Relaxed structures: Cr3Ge

The amount of V in Cr3Ge was varied, by putting it in place of one Cr atom in cells of 32, 16 and 8 atoms. In each cell the atoms and the lattice relaxed.

V substituting for Cr in Cr3Ge (Pm-3n), 4.17% V, relaxed in PBEsol (our DFT code):
{"group": "I-4m2", "cell": {"a": 9.07, "c": 9.068}, "sites": [["Cr", "2a", 0, 0, 0], ["Cr", "2b", 0, 0, 0.5], ["Cr", "2c", 0, 0.5, 0.25], ["Cr", "4e", 0, 0, 0.2505], ["Cr", "4f", 0, 0.5, 0.0014], ["Cr", "16j", 0.1253, 0.2502, 0.1255], ["Cr", "16j", 0.1253, 0.2498, 0.625], ["Ge", "8i", 0, 0.2489, 0.8758], ["Ge", "8i", 0, 0.2498, 0.3752], ["V", "2d", 0, 0.5, 0.75]]}

V substituting for Cr in Cr3Ge (Pm-3n), 4.17% V, relaxed in r2SCAN+rVV10 (our DFT code):
{"group": "I-4m2", "cell": {"a": 9.085, "c": 9.082}, "sites": [["Cr", "2a", 0, 0, 0], ["Cr", "2b", 0, 0, 0.5], ["Cr", "2c", 0, 0.5, 0.25], ["Cr", "4e", 0, 0, 0.2505], ["Cr", "4f", 0, 0.5, 0.0016], ["Cr", "16j", 0.1253, 0.2498, 0.625], ["Cr", "16j", 0.1253, 0.2503, 0.1255], ["Ge", "8i", 0, 0.2488, 0.8759], ["Ge", "8i", 0, 0.2497, 0.3752], ["V", "2d", 0, 0.5, 0.75]]}

V substituting for Cr in Cr3Ge (Pm-3n), 8.33% V, relaxed in PBEsol (our DFT code):
{"group": "I-42m", "cell": {"a": 6.423, "c": 9.075}, "sites": [["Cr", "2b", 0, 0, 0.5], ["Cr", "4e", 0, 0, 0.2509], ["Cr", "16j", 0.1244, 0.3755, 0.3755], ["Ge", "8i", 0.2491, 0.2491, 0.626], ["V", "2a", 0, 0, 0]]}

V substituting for Cr in Cr3Ge (Pm-3n), 8.33% V, relaxed in r2SCAN+rVV10 (our DFT code):
{"group": "I-42m", "cell": {"a": 6.434, "c": 9.093}, "sites": [["Cr", "2b", 0, 0, 0.5], ["Cr", "4e", 0, 0, 0.2512], ["Cr", "16j", 0.1244, 0.3756, 0.8756], ["Ge", "8i", 0.2491, 0.2491, 0.6261], ["V", "2a", 0, 0, 0]]}

V substituting for Cr in Cr3Ge (Pm-3n), 16.7% V, relaxed in PBEsol (our DFT code):
{"group": "P-4m2", "cell": {"a": 4.557, "c": 4.545}, "sites": [["Cr", "1c", 0.5, 0.5, 0.5], ["Cr", "4j", 0, 0.2476, 0.7514], ["Ge", "2g", 0, 0.5, 0.2535], ["V", "1b", 0.5, 0.5, 0]]}

V substituting for Cr in Cr3Ge (Pm-3n), 16.7% V, relaxed in PBE (Quantum ESPRESSO):
{"group": "P-4m2", "cell": {"a": 4.613, "c": 4.603}, "sites": [["Cr", "1c", 0.5, 0.5, 0.5], ["Cr", "4j", 0, 0.2477, 0.7516], ["Ge", "2g", 0, 0.5, 0.2535], ["V", "1b", 0.5, 0.5, 0]]}

V substituting for Cr in Cr3Ge (Pm-3n), 16.7% V, relaxed in r2SCAN+rVV10 (our DFT code):
{"group": "P-4m2", "cell": {"a": 4.565, "c": 4.555}, "sites": [["Cr", "1c", 0.5, 0.5, 0.5], ["Cr", "4j", 0, 0.2473, 0.7517], ["Ge", "2g", 0, 0.5, 0.2538], ["V", "1b", 0.5, 0.5, 0]]}
